Relaxed structures: ZnIn2S4

In a sheet of ZnIn2S4, one S atom in 16 (next to 3 Zn) was replaced by Cl or Se. All runs used one cell of 28 atoms, in which the atoms and the in-plane lattice relaxed.

A sheet of ZnIn2S4, relaxed in rSCAN (GPAW):
28
Lattice="7.7509 0 0 -3.8754 6.7125 0 0 0 22.3972" pbc="T T F"
S 0 0 6.385
S 3.875 0 6.385
S -1.938 3.356 6.385
S 1.938 3.356 6.385
In 1.938 1.119 7.518
In 5.813 1.119 7.518
In 0 4.475 7.518
In 3.875 4.475 7.518
S 1.938 1.119 9.906
S 5.813 1.119 9.906
S 0 4.475 9.906
S 3.875 4.475 9.906
In 0 2.237 11.527
In 3.875 2.237 11.527
In -1.938 5.594 11.527
In 1.938 5.594 11.527
S 0 0 12.72
S 3.875 0 12.72
S -1.938 3.356 12.72
S 1.938 3.356 12.72
Zn 0 0 15.729
Zn 3.875 0 15.729
Zn -1.938 3.356 15.729
Zn 1.938 3.356 15.729
S 0 2.237 15.921
S 3.875 2.237 15.921
S -1.938 5.594 15.921
S 1.938 5.594 15.921

Cl substituting for S (next to 3 Zn) in a sheet of ZnIn2S4, 1 in 16, spin-polarized, relaxed in PBE (VASP):
28
Lattice="7.8847 0 0 -3.9424 6.8284 0 0 0 22.3972" pbc="T T F"
S 0 0.006 6.448
S 3.942 0 6.42
S -1.966 3.411 6.448
S 1.966 3.411 6.448
In 1.977 1.135 7.543
In 5.907 1.135 7.543
In 0 4.559 7.543
In 3.942 4.552 7.539
S 1.976 1.136 10.016
S 5.909 1.136 10.016
S 0 4.557 10.016
S 3.942 4.552 10.023
In 3.942 2.275 11.548
In -1.97 5.691 11.548
In 1.97 5.691 11.548
In 0 2.276 11.562
S 3.942 0 12.809
S 1.989 3.424 12.832
S 5.896 3.424 12.832
S 3.942 6.808 12.832
Zn 3.942 0 15.379
Zn 2.167 3.527 15.367
Zn 5.718 3.527 15.367
Zn 3.942 6.602 15.367
Cl 0 2.276 15.772
S 3.942 2.245 16.021
S -1.944 5.706 16.021
S 1.944 5.706 16.021

Se substituting for S (next to 3 Zn) in a sheet of ZnIn2S4, 1 in 16, relaxed in PBE (VASP):
28
Lattice="7.8711 0 0 -3.9356 6.8166 0 0 0 22.3972" pbc="T T F"
S 3.936 0 6.362
S 1.97 3.41 6.368
S 5.901 3.41 6.368
S 3.936 6.814 6.368
In 1.969 1.136 7.489
In 5.903 1.136 7.489
In 0 4.545 7.489
In 3.936 4.544 7.499
S 1.972 1.133 9.917
S 5.899 1.133 9.917
S 0 4.55 9.917
S 3.936 4.544 9.93
In 0 2.272 11.485
In 3.936 2.276 11.529
In -1.971 5.679 11.529
In 1.971 5.679 11.529
S 0 0.013 12.735
S 3.936 0 12.73
S -1.957 3.402 12.735
S 1.957 3.402 12.735
Zn 3.936 0 15.611
Zn 1.995 3.424 15.659
Zn 5.876 3.424 15.659
Zn 3.936 6.785 15.659
S 3.936 2.264 15.925
S -1.961 5.685 15.925
S 1.961 5.685 15.925
Se 0 2.272 16.342

Se substituting for S (next to 3 Zn) in a sheet of ZnIn2S4, 1 in 16, relaxed in rSCAN (GPAW):
28
Lattice="7.7817 0 0 -3.8908 6.7391 0 0 0 22.3972" pbc="T T F"
S 3.891 0 6.42
S 1.949 3.371 6.427
S 5.833 3.371 6.427
S 3.891 6.735 6.427
In 1.946 1.123 7.534
In 5.836 1.123 7.534
In 0 4.494 7.534
In 3.891 4.493 7.548
S 1.951 1.12 9.933
S 5.831 1.12 9.933
S 0 4.499 9.933
S 3.891 4.493 9.95
In 0 2.246 11.495
In 3.891 2.25 11.551
In -1.949 5.614 11.551
In 1.949 5.614 11.551
S 0 0.016 12.735
S 3.891 0 12.73
S -1.932 3.362 12.735
S 1.932 3.362 12.735
Zn 3.891 0 15.582
Zn 1.971 3.384 15.603
Zn 5.811 3.384 15.603
Zn 3.891 6.71 15.603
S 3.891 2.24 15.836
S -1.94 5.619 15.836
S 1.94 5.619 15.836
Se 0 2.246 16.244
